Relaxed structures: GaAl2PAs2

In GaAl2PAs2, every As atom was replaced by N or Sb. Each began in the structure of GaAl2PAs2, and the atoms and the lattice relaxed within its symmetry.

GaAl2PN2 (P3m1), relaxed in LDA (GPAW):
{"group": "P3m1", "cell": {"a": 3.322, "c": 8.451}, "sites": [["Al", "1a", 0, 0, 0.0352], ["Al", "1b", "1/3", "2/3", 0.6252], ["Ga", "1c", "2/3", "1/3", 0.3308], ["N", "1b", "1/3", "2/3", 0.4032], ["N", "1c", "2/3", "1/3", 0.0968], ["P", "1a", 0, 0, 0.7587]]}

GaAl2PSb2 (P3m1), relaxed in LDA (GPAW):
{"group": "P3m1", "cell": {"a": 4.146, "c": 10.164}, "sites": [["Al", "1a", 0, 0, 0.9811], ["Al", "1b", "1/3", "2/3", 0.685], ["Ga", "1c", "2/3", "1/3", 0.3329], ["P", "1a", 0, 0, 0.7487], ["Sb", "1b", "1/3", "2/3", 0.4254], ["Sb", "1c", "2/3", "1/3", 0.0769]]}

GaAl2PSb2 (P3m1), held on the lattice of GaAl2PAs2, relaxed in LDA (GPAW):
{"group": "P3m1", "cell": {"a": 3.939, "c": 9.635}, "sites": [["Al", "1a", 0, 0, 0.9777], ["Al", "1b", "1/3", "2/3", 0.6892], ["Ga", "1c", "2/3", "1/3", 0.3334], ["P", "1a", 0, 0, 0.7431], ["Sb", "1b", "1/3", "2/3", 0.4292], ["Sb", "1c", "2/3", "1/3", 0.0775]]}
